Computed properties of CaPtGa2 (Cmcm)

The starting structure is a calculated one from the Materials Cloud three-dimensional crystals database, as copied in the data set Massive Atomic Diversity.

We optimised the atoms and lattice with plane-wave r2SCAN in our DFT code, keeping the symmetry. For comparison we relaxed it with PBEsol (our DFT code) and the machine-learned potential PET-OMAD-S.

Computing times, on virtual CPUs of a shared AMD EPYC server
Method | k-points | One run
r2SCAN (our DFT code) | 9×9×5 | 91 s on 1 CPU
r2SCAN (VASP) | 9×9×5 | not given
PBEsol (our DFT code) | 9×9×5 | 55 s on 1 CPU
r2SCAN+SOC (our DFT code) | 9×9×5 | 1.9 min on 2 CPUs
HSE06 (our DFT code) | 9×9×5 | 52 s on 8 CPUs
PET-OMAD-S | n/a | under 1 s on 1 CPU
One run is the wall time to compute the 8-atom cell from scratch, at fixed geometry with those k-points, plus any analysis of its bands, orbitals and charges, which differs between methods.

The density of states is a broadened average over interpolated bands, and can be 20% or more from the value at the Fermi level itself.

The crystal is orthorhombic (Cmcm). Its primitive cell in POSCAR format:
CaPtGa2
1.0
2.1267 -5.1216 0
2.1267 5.1216 0
0 0 7.0106
Ca Ga Pt
2 4 2
Direct
0.9293 0.0707 0.25
0.0707 0.9293 0.75
0.6456 0.3544 0.0553
0.3544 0.6456 0.9447
0.3544 0.6456 0.5553
0.6456 0.3544 0.4447
0.2115 0.7885 0.25
0.7885 0.2115 0.75

At 0 K, PBEsol finds no imaginary vibration at the zone centre.

Property | Method and value
Formation energy (eV/atom) | r2SCAN gives −0.854, PBEsol gives −0.801, PET-OMAD-S gives −0.796
Volume per atom (Å³) | r2SCAN gives 19.09, PBEsol gives 18.61, PET-OMAD-S gives 18.60
Bulk modulus (GPa) | PBEsol gives 73, PET-OMAD-S gives 72
Density of states at E_F (states/eV per atom) | r2SCAN gives 0.40, PBEsol gives 0.43
Shear modulus (GPa) | PBEsol gives 35, PET-OMAD-S gives 33
Debye temperature from elasticity (K) | PBEsol gives 258, PET-OMAD-S gives 250
Highest phonon at Γ (cm⁻¹) | PBEsol gives 233, PET-OMAD-S gives 229

It has no band gap in r2SCAN. It has none in HSE06 either.